Relaxed structures from a DFT study of interstitial Cr in TiO2 (I41/amd)

They can include metastable forms and reference structures, such as a clean host or a free molecule. Learned potentials proposed many of the starting structures, and made any amorphous part.

A periodic cell (CrO96Ti48, charge +3, atomic moments summing to 2.7 μB), relaxed in r2SCAN:
145
Lattice="0 -7.5551 9.58 0 7.5551 9.58 -11.3326 -7.5551 0" pbc="T T T"
O -3.802 -2.835 0.881
Ti -11.196 -8.37 1.19
Ti -7.612 -4.72 1.169
O -1.891 -1.029 1.471
O -5.715 -4.748 1.589
O -3.777 -4.78 3.142
O -3.777 -0.884 3.142
O -0.006 -0.884 3.142
O -7.57 -4.699 3.178
Ti -9.421 -8.488 3.599
Ti -9.453 -4.715 3.593
Ti -5.696 -4.725 3.599
Ti -1.894 -0.918 3.588
O -1.891 -2.833 3.881
O -9.432 -6.598 3.988
O -5.68 -6.617 3.987
O -5.634 -2.83 3.963
O -1.889 0.95 3.958
O -1.888 -4.721 5.518
O -1.891 -0.948 5.517
O -9.435 -8.496 5.556
O -9.493 -4.711 5.583
O -5.679 -4.719 5.556
O -5.68 -0.943 5.558
O -1.888 2.821 5.552
Ti -9.448 -10.383 5.945
Ti -5.666 -2.831 5.946
Ti -1.89 -2.833 5.923
Ti -9.435 -6.602 5.973
Ti -5.678 -6.612 5.972
Ti -9.422 -2.827 5.975
Ti -1.888 0.955 5.979
O -3.774 -2.835 6.335
O -0.006 -2.832 6.335
O -7.556 -6.609 6.37
O -3.774 -6.585 6.371
O -7.567 -2.831 6.355
O -3.773 0.917 6.371
O -0.004 0.918 6.372
O -0.098 4.721 6.485
O -9.455 -10.387 7.927
O -5.657 -2.834 7.928
O -1.889 -2.835 7.9
O -1.889 -6.671 7.95
O -9.441 -6.615 7.952
O -5.67 -6.604 7.952
O -9.413 -2.828 7.961
O -5.67 0.939 7.952
O -1.888 0.999 7.952
Ti -11.325 -6.623 8.338
Ti -3.785 -6.602 8.336
Ti -3.766 -2.837 8.317
Ti -0.012 -2.835 8.317
Ti -3.784 0.931 8.337
Ti -7.597 -10.387 8.364
Ti -7.556 -6.609 8.368
Ti -11.24 -2.835 8.372
Ti -7.515 -2.831 8.37
Ti -7.556 0.946 8.367
O -1.889 4.721 8.532
O -7.574 -8.5 8.769
O -3.869 -8.496 8.804
O -11.243 -4.727 8.805
O -7.539 -4.718 8.772
O -3.763 -4.723 8.751
O -0.013 -4.719 8.751
O -3.764 -0.951 8.75
O -11.245 -0.938 8.805
O -7.536 -0.945 8.772
O -0.013 -0.947 8.751
O -3.865 2.825 8.804
O -7.567 -10.387 10.346
O -7.545 -2.831 10.349
O -3.78 -2.837 10.32
O -0.001 -2.834 10.32
O -7.556 -6.61 10.351
O -3.77 -6.573 10.355
O -0.01 -6.57 10.356
O -7.558 0.947 10.351
O -3.77 0.902 10.356
O -0.01 0.904 10.356
Cr -1.892 4.72 10.44
O -11.313 -2.833 10.463
Ti -7.611 -8.499 10.749
Ti -3.774 -0.986 10.75
Ti -3.921 -8.372 10.769
Ti -11.195 -4.851 10.771
Ti -7.503 -4.72 10.751
Ti -3.773 -4.686 10.752
Ti -0.006 -4.683 10.752
Ti -0.004 -0.985 10.751
Ti -7.503 -0.941 10.752
Ti -3.92 2.704 10.77
O -1.891 2.916 11.052
O -9.46 -12.267 11.172
O -9.46 -8.507 11.172
O -5.716 -8.474 11.17
O -9.399 -4.747 11.17
O -5.653 -4.715 11.172
O -1.889 -4.701 11.157
O -5.653 -0.952 11.171
O -1.89 -0.971 11.155
O -9.4 -0.917 11.169
O -3.772 -4.712 12.741
O -0.006 -4.71 12.741
O -3.773 -0.956 12.739
O -0.007 -0.954 12.74
O -0.006 2.776 12.723
O -7.571 -8.516 12.759
O -7.543 -4.699 12.76
O -7.544 -0.961 12.759
Ti -1.888 -4.761 13.125
Ti -1.892 -0.909 13.123
Ti -9.455 -8.496 13.172
Ti -5.699 -8.489 13.179
Ti -9.418 -4.723 13.178
Ti -5.658 -4.719 13.17
Ti -5.661 -0.943 13.169
Ti -1.89 2.805 13.171
O -9.479 -2.828 13.542
O -1.892 0.937 13.537
O -9.47 -10.384 13.588
O -9.432 -6.615 13.566
O -5.68 -6.599 13.568
O -5.642 -2.831 13.585
O -1.889 -2.835 13.554
O -9.434 -4.717 15.136
O -1.888 -0.937 15.131
O -9.493 -8.501 15.162
O -5.619 -4.714 15.162
O -5.619 -0.948 15.161
Ti -1.887 -2.836 15.409
Ti -9.435 -6.608 15.552
Ti -5.677 -6.604 15.554
Ti -5.691 -2.83 15.552
Ti -1.889 0.927 15.557
O -7.545 -2.829 15.932
O -7.556 -6.607 15.95
O -0.005 0.971 15.95
O -3.679 -2.833 16.062
O -9.441 -6.604 17.532
O -5.699 -2.835 17.539
Ti -11.326 -6.602 17.916
Ti -3.871 -2.835 17.947
O -7.575 -4.719 18.349

A periodic cell (CrO96Ti48, charge +5, atomic moments summing to 0.9 μB), relaxed in r2SCAN:
145
Lattice="0 -7.5551 9.58 0 7.5551 9.58 -11.3326 -7.5551 0" pbc="T T T"
O -3.703 -2.837 0.905
Ti -11.171 -8.349 1.201
Ti -7.631 -4.726 1.17
O -1.891 -1.209 1.411
O -5.716 -4.718 1.576
O -3.75 -4.787 3.124
O -3.747 -0.879 3.127
O -0.035 -0.878 3.126
O -7.565 -4.703 3.18
Ti -9.417 -8.489 3.604
Ti -9.46 -4.734 3.592
Ti -5.702 -4.725 3.603
Ti -1.893 -0.937 3.66
O -9.44 -6.605 3.987
O -5.675 -6.612 3.986
O -5.604 -2.831 3.957
O -1.891 -2.835 3.952
O -1.891 0.946 3.972
O -1.889 -4.732 5.542
O -1.891 -0.941 5.546
O -9.451 -8.497 5.552
O -9.496 -4.713 5.582
O -5.665 -4.722 5.551
O -5.665 -0.942 5.552
O -1.89 2.83 5.571
Ti -9.48 -10.386 5.929
Ti -9.351 -2.83 5.922
Ti -5.629 -2.832 5.927
Ti -9.435 -6.6 5.979
Ti -5.681 -6.617 5.978
Ti -1.888 -2.839 5.956
Ti -1.891 0.979 6
O -7.533 -2.832 6.342
O -7.557 -6.61 6.37
O -3.775 -6.586 6.383
O -3.76 -2.836 6.352
O -0.018 -2.837 6.353
O -3.774 0.916 6.385
O -0.007 0.917 6.384
O -0.1 4.72 6.518
O -9.481 -10.387 7.924
O -5.629 -2.836 7.922
O -1.889 -2.838 7.936
O -1.891 -6.704 7.961
O -9.444 -6.603 7.96
O -5.669 -6.619 7.959
O -9.34 -2.832 7.96
O -5.67 0.952 7.96
O -1.89 1.029 7.964
Ti -11.326 -6.625 8.337
Ti -3.788 -6.603 8.336
Ti -11.078 -2.838 8.335
Ti -3.754 -2.836 8.343
Ti -0.023 -2.84 8.342
Ti -3.786 0.932 8.336
Ti -7.676 -10.386 8.394
Ti -7.556 -6.609 8.372
Ti -7.435 -2.832 8.39
Ti -7.558 0.945 8.372
O -1.89 4.72 8.597
O -7.593 -8.5 8.776
O -3.89 -8.525 8.817
O -11.224 -4.703 8.817
O -7.519 -4.719 8.775
O -3.768 -4.733 8.765
O -0.011 -4.731 8.765
O -11.225 -0.968 8.816
O -7.518 -0.946 8.775
O -3.769 -0.943 8.765
O -0.01 -0.942 8.765
O -3.886 2.851 8.816
O -11.317 -10.391 10.333
O -3.795 -2.838 10.333
Cr -1.89 4.718 10.254
O -7.617 -10.386 10.354
O -7.556 -6.609 10.356
O -3.707 -6.587 10.371
O -0.078 -6.584 10.37
O -7.499 -2.831 10.352
O -7.558 0.946 10.356
O -3.705 0.911 10.371
O -0.075 0.912 10.371
O -0.077 4.719 10.484
Ti -7.485 -4.723 10.75
Ti -7.631 -8.49 10.751
Ti -3.946 -8.353 10.781
Ti -11.168 -4.878 10.78
Ti -3.767 -4.688 10.764
Ti -0.015 -4.685 10.764
Ti -3.768 -0.99 10.764
Ti -0.013 -0.989 10.764
Ti -7.487 -0.936 10.751
Ti -3.947 2.677 10.78
O -1.89 3.09 10.99
O -9.47 -12.307 11.178
O -9.469 -8.472 11.177
O -5.716 -8.507 11.158
O -9.399 -4.717 11.157
O -5.645 -4.75 11.177
O -1.891 -4.681 11.171
O -9.401 -0.95 11.157
O -1.891 -0.995 11.169
O -5.646 -0.919 11.176
O -0.035 2.768 12.705
O -7.565 -8.511 12.761
O -7.55 -4.703 12.759
O -3.772 -4.707 12.751
O -0.009 -4.706 12.752
O -7.551 -0.957 12.759
O -3.773 -0.964 12.75
O -0.009 -0.962 12.75
Ti -1.889 -4.775 13.132
Ti -1.893 -0.899 13.129
Ti -9.462 -8.48 13.173
Ti -5.705 -8.489 13.185
Ti -9.412 -4.724 13.183
Ti -5.653 -4.738 13.171
Ti -5.657 -0.927 13.17
Ti -1.892 2.821 13.234
O -9.511 -2.83 13.537
O -1.893 0.937 13.547
O -9.441 -10.386 13.577
O -9.441 -6.61 13.565
O -5.674 -6.607 13.566
O -5.673 -2.832 13.577
O -1.889 -2.837 13.56
O -9.448 -4.721 15.132
O -1.889 -0.947 15.148
O -9.496 -8.504 15.161
O -5.617 -4.714 15.161
O -5.618 -0.95 15.161
Ti -1.888 -2.837 15.391
Ti -5.76 -2.832 15.503
Ti -9.436 -6.614 15.56
Ti -5.681 -6.601 15.561
Ti -1.893 0.902 15.575
O -7.558 -6.609 15.95
O -7.579 -2.83 15.925
O -0.008 0.969 15.963
O -3.679 -2.834 16.097
O -9.445 -6.619 17.539
O -5.772 -2.836 17.541
Ti -11.328 -6.607 17.915
Ti -4.033 -2.835 17.912
O -7.597 -4.719 18.355

A periodic cell (CrO48Ti24, charge +6), relaxed in HSE06:
73
Lattice="0 0 9.58 -7.5551 7.5551 0 -9.4438 -1.8888 4.79" pbc="T T T"
Ti -7.351 6.762 1.148
Ti -3.69 2.87 1.182
O -9.441 6.311 1.377
O -5.602 2.824 1.575
O -7.591 2.731 3.079
O -11.288 6.676 3.077
O -7.608 6.656 3.065
O -3.774 2.847 3.162
Ti -5.706 -0.933 3.587
Ti -9.397 2.694 3.626
Ti -5.627 2.789 3.581
Ti -9.487 6.714 3.627
O -9.432 4.706 3.95
O -9.443 0.883 3.962
O -5.658 0.928 3.988
O -1.872 0.971 3.963
O -13.111 4.715 3.99
O -5.751 4.697 3.988
O -5.607 -0.961 5.546
O -13.13 2.843 5.53
O -9.417 2.801 5.495
O -5.728 2.821 5.543
O -9.477 6.611 5.497
O -9.509 -0.935 5.571
Ti -9.437 4.704 5.747
Ti -13.18 4.742 5.895
Ti -5.692 4.669 5.895
Ti -9.403 0.93 6.003
Ti -5.66 0.93 5.976
Ti -1.918 0.923 6.002
O -15.047 4.716 6.331
O -7.549 0.887 6.386
O -11.304 0.966 6.402
O -3.775 0.987 6.385
O -11.199 4.717 6.529
O -7.682 4.7 6.529
O -1.898 0.819 7.943
O -5.662 0.924 7.939
O -9.425 1.019 7.943
O -13.31 4.69 7.947
O -5.565 4.715 7.945
Ti -7.535 0.9 8.34
Ti -11.313 0.962 8.329
Ti -3.787 0.961 8.337
Ti -11.593 4.734 8.334
Ti -7.282 4.679 8.331
Ti -15.221 4.716 8.396
O -9.439 4.707 8.697
O -7.582 -0.968 8.78
O -7.424 2.842 8.828
O -3.73 2.825 8.775
O -11.426 2.858 8.825
O -11.456 6.572 8.83
O -7.446 6.553 8.825
O -15.215 4.681 10.322
Cr -9.44 4.712 10.32
O -11.272 0.903 10.357
O -7.606 0.883 10.355
O -3.724 0.973 10.355
O -11.204 4.711 10.514
O -7.675 4.701 10.511
Ti -11.523 2.651 10.73
Ti -7.633 -1.017 10.762
Ti -3.985 -0.769 10.751
Ti -7.342 2.625 10.75
O -9.435 3.106 10.958
O -13.274 2.826 11.116
O -9.466 -0.978 11.194
O -5.724 -0.961 11.155
O -11.269 2.749 12.646
O -7.55 -1.002 12.745
Ti -9.458 -0.995 13.121
Ti -13.1 2.808 13.184

A periodic cell (CrO48Ti24, charge +5, net moment 1 μB), relaxed in HSE06:
73
Lattice="0 0 9.58 -7.5551 7.5551 0 -9.4438 -1.8888 4.79" pbc="T T T"
Ti -3.709 2.869 1.194
Ti -7.389 6.75 1.168
O -9.448 6.337 1.414
O -5.617 2.835 1.591
O -7.581 2.743 3.107
O -11.307 6.686 3.103
O -7.604 6.673 3.096
O -3.78 2.842 3.173
Ti -5.703 -0.924 3.595
Ti -9.401 2.722 3.614
Ti -5.635 2.805 3.595
Ti -9.491 6.71 3.615
O -9.445 0.906 3.97
O -5.662 0.94 4.001
O -1.884 0.971 3.97
O -13.134 4.725 4.003
O -9.437 4.718 3.971
O -5.74 4.712 4.002
O -13.147 2.849 5.549
O -9.426 2.817 5.499
O -9.479 6.616 5.5
O -5.621 -0.954 5.558
O -9.51 -0.928 5.572
O -5.725 2.834 5.56
Ti -9.442 4.714 5.775
Ti -13.198 4.744 5.913
Ti -5.685 4.689 5.91
Ti -9.416 0.94 6.001
Ti -5.667 0.94 5.986
Ti -1.917 0.934 5.998
O -15.065 4.729 6.349
O -7.557 0.902 6.388
O -11.313 0.977 6.406
O -3.778 0.993 6.39
O -11.213 4.726 6.537
O -7.678 4.712 6.542
O -1.903 0.848 7.946
O -5.668 0.932 7.944
O -9.433 1.012 7.947
O -13.313 4.705 7.959
O -5.577 4.725 7.958
Ti -7.545 0.924 8.347
Ti -11.319 0.974 8.34
Ti -3.79 0.957 8.347
Ti -15.222 4.733 8.404
Ti -11.594 4.741 8.36
Ti -7.295 4.692 8.366
O -9.447 4.715 8.65
O -7.576 -0.955 8.791
O -7.428 2.836 8.822
O -3.752 2.833 8.792
O -11.435 2.852 8.821
O -11.459 6.596 8.823
O -7.451 6.582 8.823
O -15.204 4.695 10.338
Cr -9.444 4.72 10.268
O -11.278 0.918 10.363
O -7.611 0.909 10.361
O -3.728 0.974 10.364
O -11.256 4.721 10.47
O -7.631 4.714 10.47
Ti -11.498 2.683 10.743
Ti -7.625 -0.991 10.768
Ti -3.961 -0.787 10.764
Ti -7.378 2.668 10.768
O -9.44 3.1 10.996
O -13.266 2.829 11.139
O -9.467 -0.968 11.195
O -5.72 -0.946 11.167
O -11.286 2.755 12.674
O -7.554 -0.975 12.751
Ti -9.462 -0.985 13.128
Ti -13.112 2.815 13.2

A periodic cell (CrO48Ti24, charge +4, net moment 2 μB), relaxed in HSE06:
73
Lattice="0 0 9.58 -7.5551 7.5551 0 -9.4438 -1.8888 4.79" pbc="T T T"
Ti -3.711 2.86 1.192
Ti -7.379 6.721 1.174
O -9.444 6.361 1.459
O -5.617 2.817 1.597
O -7.575 2.748 3.113
O -11.312 6.679 3.111
O -7.579 6.67 3.105
O -3.78 2.837 3.173
Ti -5.697 -0.93 3.601
Ti -9.415 2.723 3.602
Ti -5.639 2.809 3.601
Ti -9.477 6.709 3.604
O -9.447 0.909 3.97
O -5.662 0.939 4.006
O -1.882 0.969 3.971
O -13.145 4.722 4.005
O -9.437 4.718 3.963
O -5.73 4.712 4.004
O -9.43 2.814 5.495
O -9.473 6.619 5.497
O -5.619 -0.955 5.561
O -9.495 -0.935 5.572
O -13.165 2.847 5.553
O -5.729 2.834 5.561
Ti -9.443 4.715 5.775
Ti -13.171 4.738 5.937
Ti -5.715 4.696 5.934
Ti -9.417 0.932 5.995
Ti -5.667 0.94 5.986
Ti -1.916 0.944 5.992
O -7.557 0.905 6.386
O -11.315 0.975 6.402
O -3.778 0.991 6.387
O -15.052 4.736 6.358
O -11.214 4.722 6.502
O -7.678 4.716 6.505
O -5.667 0.932 7.943
O -1.901 0.87 7.943
O -9.433 0.991 7.944
O -13.273 4.706 7.954
O -5.617 4.728 7.952
Ti -11.321 0.98 8.346
Ti -7.547 0.927 8.352
Ti -3.788 0.953 8.351
Ti -15.175 4.728 8.401
Ti -11.51 4.742 8.372
Ti -7.377 4.691 8.376
O -9.446 4.718 8.606
O -7.56 -0.956 8.797
O -11.422 2.835 8.81
O -7.445 2.818 8.809
O -3.768 2.834 8.797
O -11.44 6.615 8.809
O -7.465 6.599 8.813
O -15.183 4.698 10.343
Cr -9.445 4.719 10.337
O -11.291 0.926 10.362
O -7.612 0.916 10.361
O -3.728 0.966 10.364
O -11.345 4.723 10.414
O -7.544 4.712 10.414
Ti -11.511 2.714 10.749
Ti -7.623 -0.981 10.769
Ti -7.381 2.695 10.765
Ti -11.511 6.741 10.762
O -9.444 3.077 11.042
O -13.281 2.815 11.148
O -9.465 -0.968 11.192
O -5.719 -0.929 11.174
O -11.311 2.76 12.683
O -7.554 -0.969 12.752
Ti -9.46 -0.992 13.135
Ti -13.159 2.818 13.195

A periodic cell (CrO48Ti24, charge +3, net moment 3 μB), relaxed in HSE06:
73
Lattice="0 0 9.58 -7.5551 7.5551 0 -9.4438 -1.8888 4.79" pbc="T T T"
Ti -3.731 2.872 1.189
Ti -7.402 6.731 1.186
O -9.441 6.535 1.482
O -5.628 2.817 1.603
O -7.564 2.75 3.126
O -11.323 6.678 3.125
O -7.551 6.661 3.12
O -3.778 2.838 3.167
Ti -5.686 -0.938 3.6
Ti -9.431 2.705 3.552
Ti -5.648 2.818 3.6
Ti -9.459 6.727 3.553
O -9.439 4.718 3.897
O -9.459 0.904 3.96
O -5.662 0.939 4.009
O -1.871 0.973 3.96
O -13.159 4.724 4.008
O -5.715 4.71 4.005
O -9.436 2.818 5.472
O -9.466 6.616 5.474
O -5.623 -0.954 5.566
O -9.446 -0.918 5.566
O -5.726 2.836 5.565
O -13.185 2.851 5.556
Ti -9.444 4.715 5.732
Ti -9.421 0.949 5.987
Ti -5.668 0.94 5.981
Ti -1.914 0.928 5.986
Ti -13.171 4.738 5.964
Ti -5.716 4.697 5.966
O -7.557 0.923 6.385
O -11.318 0.973 6.395
O -3.779 0.972 6.386
O -15.048 4.742 6.369
O -11.2 4.722 6.482
O -7.693 4.716 6.484
O -5.667 0.932 7.941
O -1.901 0.875 7.939
O -9.433 0.99 7.94
O -5.661 4.731 7.948
O -13.227 4.704 7.951
Ti -11.326 0.984 8.342
Ti -7.545 0.921 8.353
Ti -3.787 0.956 8.352
Ti -15.124 4.713 8.39
Ti -11.404 4.739 8.378
Ti -7.487 4.69 8.382
O -9.443 4.718 8.563
O -7.547 -0.962 8.791
O -11.408 2.832 8.82
O -7.458 2.814 8.817
O -3.78 2.84 8.79
O -11.424 6.619 8.818
O -7.478 6.602 8.825
O -15.163 4.695 10.345
O -11.335 0.91 10.356
O -7.578 0.901 10.353
O -3.766 0.983 10.355
O -11.354 4.723 10.452
Cr -9.446 4.719 10.472
O -7.538 4.713 10.453
Ti -7.604 -0.991 10.766
Ti -11.488 2.705 10.762
Ti -7.411 2.689 10.767
Ti -11.481 6.748 10.765
O -9.45 2.904 11.063
O -9.461 -0.97 11.185
O -5.71 -0.929 11.182
O -13.285 2.805 11.159
O -7.555 -0.969 12.748
O -11.338 2.768 12.698
Ti -9.451 -0.998 13.131
Ti -13.21 2.828 13.181

A periodic cell (CrO48Ti24, charge +2, net moment 4 μB), relaxed in HSE06:
73
Lattice="0 0 9.58 -7.5551 7.5551 0 -9.4438 -1.8888 4.79" pbc="T T T"
Ti -3.735 2.862 1.182
Ti -7.433 6.727 1.185
O -9.442 6.62 1.532
O -5.634 2.812 1.604
O -7.557 2.805 3.141
O -11.332 6.622 3.139
O -7.553 6.611 3.138
O -3.773 2.831 3.163
Ti -5.686 -0.941 3.596
Ti -9.437 2.802 3.587
Ti -5.652 2.823 3.596
Ti -9.457 6.636 3.589
O -9.455 0.948 3.99
O -5.662 0.94 3.999
O -1.871 0.932 3.988
O -13.198 4.723 4.007
O -9.439 4.717 3.989
O -5.679 4.713 4.006
O -9.449 2.835 5.546
O -9.454 6.597 5.547
O -9.409 -0.913 5.561
O -5.668 -0.945 5.556
O -13.221 2.835 5.557
O -5.678 2.822 5.557
Ti -5.665 0.937 5.978
Ti -1.908 0.901 5.981
Ti -9.422 0.973 5.984
Ti -13.197 4.735 5.956
Ti -9.441 4.713 5.974
Ti -5.688 4.694 5.954
O -11.325 0.943 6.392
O -3.781 0.927 6.392
O -7.553 0.964 6.392
O -11.324 4.728 6.406
O -7.566 4.717 6.407
O -15.073 4.756 6.385
O -5.668 0.933 7.944
O -1.893 0.917 7.946
O -9.442 0.952 7.947
O -13.229 4.704 7.96
O -9.444 4.712 8.006
O -5.662 4.725 7.959
Ti -7.556 0.943 8.35
Ti -3.783 0.937 8.35
Ti -11.385 4.722 8.338
Ti -7.508 4.713 8.342
Ti -11.331 0.947 8.351
Ti -15.128 4.723 8.389
O -7.568 -0.954 8.787
O -11.345 2.822 8.805
O -7.524 2.825 8.804
O -3.758 2.832 8.787
O -11.356 6.606 8.804
O -7.54 6.613 8.808
O -11.378 0.902 10.349
O -7.538 0.914 10.348
O -3.808 0.968 10.348
O -15.124 4.71 10.346
O -11.373 4.715 10.405
O -7.523 4.72 10.405
Cr -9.447 4.72 10.663
Ti -7.597 -0.985 10.758
Ti -11.454 2.706 10.759
Ti -7.427 2.71 10.77
Ti -11.462 6.725 10.768
O -9.448 2.821 11.112
O -9.453 -0.943 11.183
O -5.702 -0.923 11.182
O -13.259 2.799 11.174
O -7.562 -0.963 12.741
O -11.339 2.815 12.715
Ti -9.45 -0.953 13.142
Ti -13.21 2.825 13.184

A periodic cell (CrO48Ti24, charge +6), relaxed in DD-RSH-CAM:
73
Lattice="0 0 9.58 -7.5551 7.5551 0 -9.4438 -1.8888 4.79" pbc="T T T"
Ti -7.352 6.764 1.149
Ti -3.694 2.868 1.182
O -9.441 6.288 1.371
O -5.607 2.826 1.588
O -7.598 2.728 3.067
O -11.278 6.681 3.065
O -7.61 6.66 3.056
O -3.773 2.842 3.152
Ti -5.705 -0.933 3.589
Ti -9.4 2.698 3.633
Ti -5.624 2.79 3.586
Ti -9.48 6.711 3.634
O -9.444 0.888 3.977
O -5.659 0.928 3.997
O -1.875 0.967 3.978
O -13.121 4.714 3.998
O -9.433 4.706 3.965
O -5.747 4.698 3.997
O -5.62 -0.965 5.535
O -13.132 2.841 5.521
O -9.42 2.803 5.488
O -5.711 2.824 5.535
O -9.47 6.61 5.489
O -9.489 -0.937 5.559
Ti -9.438 4.705 5.756
Ti -13.196 4.738 5.895
Ti -5.676 4.674 5.893
Ti -9.407 0.928 6.005
Ti -5.661 0.929 5.975
Ti -1.915 0.927 6.004
O -15.055 4.708 6.34
O -7.55 0.898 6.394
O -11.307 0.955 6.411
O -3.775 0.97 6.396
O -11.194 4.718 6.541
O -7.686 4.697 6.543
O -1.896 0.832 7.935
O -5.662 0.924 7.928
O -9.427 1.012 7.934
O -13.308 4.696 7.932
O -5.569 4.711 7.93
Ti -7.536 0.898 8.334
Ti -11.316 0.953 8.33
Ti -3.787 0.959 8.335
Ti -11.598 4.73 8.335
Ti -7.279 4.68 8.336
Ti -15.216 4.718 8.395
O -9.44 4.706 8.711
O -7.585 -0.968 8.786
O -7.421 2.846 8.839
O -3.732 2.823 8.784
O -11.43 2.859 8.833
O -11.458 6.564 8.841
O -7.443 6.552 8.834
O -11.286 0.905 10.349
O -7.59 0.889 10.341
O -3.739 0.972 10.343
O -15.204 4.684 10.311
Cr -9.439 4.71 10.31
O -11.188 4.709 10.5
O -7.69 4.703 10.498
Ti -11.523 2.648 10.729
Ti -7.631 -1.011 10.759
Ti -3.991 -0.767 10.751
Ti -7.339 2.627 10.751
O -9.438 3.128 10.953
O -13.265 2.827 11.129
O -9.462 -0.974 11.202
O -5.722 -0.964 11.167
O -11.268 2.747 12.636
O -7.549 -0.993 12.733
Ti -9.453 -0.986 13.119
Ti -13.107 2.805 13.187

A periodic cell (CrO48Ti24, charge +5, net moment 1 μB), relaxed in DD-RSH-CAM:
73
Lattice="0 0 9.58 -7.5551 7.5551 0 -9.4438 -1.8888 4.79" pbc="T T T"
Ti -3.713 2.863 1.189
Ti -7.39 6.748 1.163
O -9.446 6.329 1.42
O -5.62 2.839 1.601
O -7.587 2.742 3.097
O -11.303 6.686 3.096
O -7.603 6.674 3.085
O -3.78 2.843 3.158
Ti -5.704 -0.924 3.598
Ti -9.406 2.718 3.619
Ti -5.634 2.801 3.593
Ti -9.488 6.712 3.62
O -9.448 0.905 3.983
O -5.664 0.939 4.013
O -1.882 0.972 3.984
O -13.135 4.722 4.016
O -9.438 4.716 3.973
O -5.744 4.711 4.015
O -5.629 -0.955 5.55
O -13.145 2.848 5.536
O -9.43 2.816 5.491
O -5.715 2.836 5.546
O -9.473 6.62 5.492
O -9.495 -0.929 5.567
Ti -9.443 4.716 5.772
Ti -13.207 4.745 5.917
Ti -5.679 4.69 5.917
Ti -9.417 0.937 6
Ti -5.667 0.941 5.986
Ti -1.917 0.94 6
O -7.557 0.916 6.403
O -11.316 0.968 6.415
O -3.778 0.977 6.402
O -15.069 4.718 6.36
O -11.204 4.727 6.548
O -7.689 4.712 6.546
O -5.668 0.935 7.933
O -1.899 0.855 7.939
O -9.434 1.013 7.938
O -13.313 4.708 7.947
O -5.573 4.724 7.945
Ti -11.324 0.969 8.341
Ti -3.791 0.958 8.347
Ti -7.543 0.925 8.35
Ti -15.217 4.736 8.406
Ti -11.597 4.741 8.362
Ti -7.288 4.693 8.358
O -9.445 4.715 8.662
O -7.583 -0.953 8.803
O -7.433 2.841 8.83
O -3.746 2.833 8.799
O -11.435 2.852 8.827
O -11.455 6.595 8.832
O -7.453 6.581 8.827
O -15.2 4.697 10.329
Cr -9.447 4.719 10.275
O -11.289 0.92 10.354
O -7.6 0.908 10.353
O -3.738 0.97 10.353
O -7.633 4.713 10.446
O -11.258 4.72 10.452
Ti -11.499 2.686 10.744
Ti -7.622 -0.987 10.771
Ti -3.963 -0.79 10.765
Ti -7.374 2.668 10.765
O -9.44 3.106 11.001
O -13.265 2.835 11.145
O -9.464 -0.966 11.207
O -5.716 -0.954 11.182
O -7.554 -0.973 12.741
O -11.285 2.755 12.665
Ti -9.456 -0.98 13.132
Ti -13.114 2.811 13.194

A periodic cell (CrO48Ti24, charge +4, net moment 2 μB), relaxed in DD-RSH-CAM:
73
Lattice="0 0 9.58 -7.5551 7.5551 0 -9.4438 -1.8888 4.79" pbc="T T T"
Ti -3.714 2.855 1.189
Ti -7.378 6.722 1.169
O -9.442 6.356 1.471
O -5.619 2.824 1.606
O -7.578 2.748 3.104
O -11.312 6.68 3.104
O -7.576 6.67 3.094
O -3.779 2.838 3.159
Ti -5.7 -0.929 3.602
Ti -9.42 2.717 3.601
Ti -5.638 2.807 3.6
Ti -9.474 6.713 3.603
O -9.452 0.907 3.981
O -5.664 0.939 4.017
O -1.879 0.971 3.982
O -13.148 4.721 4.016
O -9.439 4.717 3.964
O -5.733 4.713 4.016
O -13.161 2.846 5.541
O -9.434 2.815 5.483
O -5.719 2.836 5.549
O -9.466 6.62 5.485
O -5.625 -0.955 5.551
O -9.48 -0.934 5.566
Ti -9.443 4.716 5.772
Ti -13.18 4.738 5.939
Ti -5.708 4.697 5.938
Ti -9.418 0.932 5.993
Ti -5.667 0.941 5.986
Ti -1.916 0.946 5.992
O -7.557 0.919 6.399
O -11.317 0.967 6.411
O -3.778 0.974 6.399
O -15.054 4.727 6.369
O -11.207 4.725 6.513
O -7.685 4.714 6.511
O -5.668 0.935 7.931
O -1.9 0.874 7.934
O -9.435 0.995 7.933
O -13.267 4.71 7.943
O -5.62 4.725 7.941
Ti -11.324 0.977 8.346
Ti -7.546 0.929 8.353
Ti -3.789 0.953 8.351
Ti -15.168 4.731 8.401
Ti -11.507 4.742 8.376
Ti -7.379 4.692 8.374
O -9.445 4.716 8.62
O -7.565 -0.954 8.807
O -11.423 2.834 8.818
O -7.449 2.821 8.818
O -3.764 2.834 8.804
O -11.437 6.615 8.82
O -7.465 6.6 8.819
O -15.182 4.699 10.332
Cr -9.446 4.718 10.347
O -11.303 0.926 10.353
O -7.6 0.915 10.352
O -3.739 0.964 10.353
O -11.338 4.721 10.402
O -7.551 4.712 10.399
Ti -11.513 2.713 10.749
Ti -7.62 -0.979 10.769
Ti -7.377 2.693 10.764
Ti -11.513 6.741 10.763
O -9.445 3.079 11.053
O -9.462 -0.966 11.202
O -5.716 -0.939 11.186
O -13.28 2.822 11.156
O -7.555 -0.967 12.74
O -11.313 2.76 12.674
Ti -9.456 -0.989 13.136
Ti -13.163 2.815 13.191
